Crystal record: Bi5Sb3S12 (Pm)

This crystal was built from Sb2Se3 (Pnma) by replacing 62.5% of the Sb by Bi in an ordered pattern, then replacing Se by S.

Method
VASP relaxed the cell in r2SCAN, with PBE PAW potentials (S, Sb, Bi_d), a 450 eV cutoff, Gaussian smearing of 0.02 eV. That geometry also served for the hybrid PBE0@PBE (GPAW).

Computing times, on virtual CPUs of a shared server
Method | k-points | One run
r2SCAN (VASP) | 2×5×2 | not given
r2SCAN+rVV10 (VASP) | 2×5×2 | not given
PBE0@PBE (GPAW) | 1×3×1 | 86 s on 6 CPUs
One run is the wall time to compute the 20-atom cell from scratch, at fixed geometry with those k-points, plus any analysis of its bands, orbitals and charges, which differs between methods.

The PBE0@PBE k-mesh misses a band edge, which was reached by a step of 0.15 eV along the r2SCAN bands. Spin-orbit coupling is left out of the properties listed below, though the crystal holds Bi. The formation energy's elemental references include the S8 molecule.

Properties
Method | Band gap (eV) | Formation energy (eV/atom) | Volume per atom (Å³) | Harmonic-mean electron mass (m_e)
r2SCAN | 1.49 | −0.381 | 25.91 | 0.390
PBE0@PBE | 2.52 | n/a | n/a | n/a

In r2SCAN the gap is indirect; the valence edge is mainly S p; the conduction edge is mainly Bi p and Sb p. PBEsol in the program VASP disagrees on the harmonic-mean electron mass, giving 0.543 m_e. The machine-learned potential PET-OMAD-S disagrees on the volume per atom, giving 23.92 Å³.

Experiment
A sample of this composition has been made, with a cell that fits Pnma (Kun et al., 2019).

Stability
At 0 K, the machine-learned potential PET-OMAD-S finds no imaginary vibration in a supercell of 80 atoms.

Structure
The crystal is monoclinic (Pm). Its primitive cell in POSCAR format:
Bi5Sb3S12
1.0
-0.0425 0 11.7089
0 -3.9474 0
11.2121 0 -0.0163
S Sb Bi
12 3 5
Direct
0.9551 0.75 0.1305
0.0494 0.25 0.879
0.5501 0.25 0.6225
0.4544 0.75 0.3719
0.2059 0.25 0.1883
0.7925 0.75 0.8065
0.2933 0.75 0.6923
0.7036 0.25 0.3153
0.6234 0.75 0.0537
0.3795 0.25 0.935
0.8817 0.25 0.5572
0.127 0.75 0.4452
0.1474 0.75 0.04
0.6467 0.75 0.4671
0.4709 0.75 0.8234
0.8449 0.25 0.9642
0.3482 0.25 0.531
0.0203 0.25 0.3317
0.9826 0.75 0.6757
0.5231 0.25 0.1696